Relaxed structures: AgAlTe2

In AgAlTe2, a fraction x of the Te atoms was replaced by Se. Every composition used one cell of 8 atoms with 4 of these sites, and the atoms and the lattice relaxed.

AgAlTeSe (I212121), relaxed in HSE06 (VASP):
{"group": "I2_12_12_1", "cell": {"a": 6.125, "b": 6.313, "c": 11.472}, "sites": [["Ag", "4c", 0, 0.25, 0.6146], ["Al", "4c", 0, 0.25, 0.1154], ["Se", "4b", 0.25, 0.0425, 0], ["Te", "4a", 0.2281, 0.5, 0.25]]}

Ag2Al2TeSe3 (C2), relaxed in PBEsol (GPAW):
{"group": "C2", "cell": {"a": 12.694, "b": 5.962, "c": 6.047, "beta": 117.18}, "sites": [["Ag", "4c", 0.1314, 0.1379, 0.372], ["Al", "4c", 0.1292, 0.6145, 0.8899], ["Se", "2a", 0, 0.3972, 0], ["Se", "4c", 0.2496, 0.871, 0.2185], ["Te", "2b", 0, 0.856, 0.5]]}
